Computed properties of TiVP2Te6 (C2)

The starting structure is that of VPS3 (C2/m), with half of the V replaced by Ti and S replaced by Te in one ordered arrangement.

The geometry is from rVV10 (our DFT code, 420 eV cutoff) under symmetry constraints. Single-point runs followed with r2SCAN+rVV10 (our DFT code) and LDA (VASP).

Computing times, on virtual CPUs of a shared Intel Xeon (Granite Rapids) server
Method | k-points | One run
rVV10 (our DFT code) | 6×6×5 | 95 s on 16 CPUs
LDA (VASP) | 6×6×5 | not given
r2SCAN+rVV10 (our DFT code) | 6×6×5 | 5.6 min on 8 CPUs
One run is the wall time to compute the 10-atom cell from scratch, at fixed geometry with those k-points, plus any analysis of its bands, orbitals and charges, which differs between methods.

The formation energy's elemental references include orthorhombic P. The density of states is a broadened average over interpolated bands, and can be 20% or more from the value at the Fermi level itself. Bulk TiVP2Te6 was computed with parallel spins. At its relaxed geometry under rVV10, the lower of two antiparallel starts ends within 15 meV per magnetic atom, so the true order is left open. The geometry comes from the rVV10 functional, which tends to make lattice constants too large, by up to about 3%.

Property | rVV10 | r2SCAN+rVV10 | LDA
Formation energy (eV/atom) | −0.146 | n/a | n/a
Spin moment per atom (μB) | 0.17 | 0.13 | 0.18
Volume per atom (Å³) | 29.07 | n/a | n/a
Density of states at E_F (states/eV per atom) | 0.48 | 0.31 | 0.62

It has no band gap in rVV10, and the states at the Fermi level are mainly Te p and Ti d. The hybrid HSE06 in our DFT code has no result, as its electronic state failed the program's own checks.

data_TiVP2Te6
_symmetry_space_group_name_H-M 'C2'
_symmetry_Int_Tables_number 5
_cell_length_a 7.273
_cell_length_b 11.562
_cell_length_c 7.397
_cell_angle_alpha 90
_cell_angle_beta 110.8
_cell_angle_gamma 90
loop_
_atom_site_label
_atom_site_fract_x
_atom_site_fract_y
_atom_site_fract_z
P1 0.0562 0.9996 0.1607
Ti1 0 0.3522 0
V1 0 0.6517 0
Te1 0.2214 0.5009 0.2727
Te2 0.2344 0.3167 0.755
Te3 0.2698 0.1808 0.241